Crystal record: KInS (Pnma)

KInS was modelled from KCuS (Pnma) by replacing Cu by In.

We optimised the atoms and lattice with plane-wave r2SCAN in our DFT code, keeping the symmetry. For comparison we relaxed it with the hybrid HSE06 (our DFT code), PBEsol (our DFT code) and the machine-learned potential PET-OMAD-S.

Computing times, on virtual CPUs of a shared AMD EPYC server
Method | k-points | One run
r2SCAN (our DFT code) | 3×6×5 | 59 s on 1 CPU
PBEsol (our DFT code) | 3×6×5 | 34 s on 1 CPU
SCAN+rVV10 (VASP) | 3×6×5 | not given
r2SCAN+SOC (our DFT code) | 3×6×5 | 63 s on 2 CPUs
HSE06 (our DFT code) | 3×6×5 | 62 s on 6 CPUs
PET-OMAD-S | n/a | under 1 s on 1 CPU
One run is the wall time to compute the 12-atom cell from scratch, at fixed geometry with those k-points, plus any analysis of its bands, orbitals and charges, which differs between methods.

An atom moved by 1.1 Å as the cell relaxed, so its bonds may not be those that it was built with. The cell's proportions changed by 60% as it relaxed. A machine-learned potential finds that this structure, once disturbed, distorts and gains at least 175 meV per atom. The formation energy's elemental references include the S8 molecule. HSE06 tends to make a metal's bands too wide and its moments too large, so a GGA is often nearer to measurement. The density of states is a broadened average over interpolated bands, and can be 20% or more from the value at the Fermi level itself.

The crystal is orthorhombic, Pnma (No. 62), with a = 7.944 Å, b = 5.580 Å, c = 7.417 Å. Its sites are S 4c (0.222, 3/4, 0.290); K 4c (0.085, 1/4, 0.431); In 4a (0, 0, 0).

At 0 K, r2SCAN finds it unstable, with imaginary vibration at the zone centre (down to 123i cm⁻¹).

Property | r2SCAN | HSE06 | PBEsol | PET-OMAD-S
Formation energy (eV/atom) | −0.725 | −0.597 | −0.583 | −0.579
Volume per atom (Å³) | 27.40 | 27.56 | 26.60 | 26.96
Bulk modulus (GPa) | n/a | 31 | 32 | 30
Density of states within 0.4 eV of E_F (states/eV per atom) | 0.17 | 0.12 | 0.22 | n/a
Shear modulus (GPa) | n/a | 11 | 11 | 14
Debye temperature from elasticity (K) | n/a | 187 | 191 | 211
Highest phonon at Γ (cm⁻¹) | 226 | 230 | 215 | 213

It has no band gap in r2SCAN, and the states at the Fermi level are mainly S p and In s. It has none in HSE06 either.